Relaxed structures: Rh2Pt5

Films of Rh2Pt5 were cut with (001) or (100) faces. Each has the bulk's composition, and bare surfaces. Indices refer to the conventional cell of the ordered crystal (C2/m). On the cubic axes of the simpler crystal in which Rh and Pt aren't told apart, (001) is of the type {210} and (100) is of the type {310}. The in-plane lattice was held at the bulk's, and all atoms relaxed.

The (100) surface of Rh2Pt5 (C2/m), 8.6 Å film, relaxed in r2SCAN (VASP):
14
Lattice="3.9033 0 0 0 6.184 0 0 0 20.993" pbc="T T F"
Rh 0 4.913 6.674
Pt 1.952 3.131 7.177
Pt 0 1.286 7.664
Pt 1.952 5.667 8.274
Pt 0 3.742 8.993
Pt 1.952 1.821 9.607
Rh 0 6.132 10.192
Rh 1.952 4.349 10.801
Pt 0 2.476 11.386
Pt 1.952 0.556 12
Pt 0 4.814 12.719
Pt 1.952 3.012 13.329
Pt 0 1.167 13.816
Rh 1.952 5.569 14.319

The (100) surface of Rh2Pt5 (C2/m), 8.6 Å film, relaxed in PBEsol (VASP):
14
Lattice="3.8758 0 0 0 6.1396 0 0 0 20.993" pbc="T T F"
Rh 0 4.874 6.699
Pt 1.938 3.101 7.198
Pt 0 1.263 7.687
Pt 1.938 5.608 8.301
Pt 0 3.704 9.005
Pt 1.938 1.807 9.607
Rh 0 6.091 10.192
Rh 1.938 4.315 10.801
Pt 0 2.459 11.386
Pt 1.938 0.563 11.988
Pt 0 4.798 12.692
Pt 1.938 3.003 13.306
Pt 0 1.165 13.795
Rh 1.938 5.532 14.294
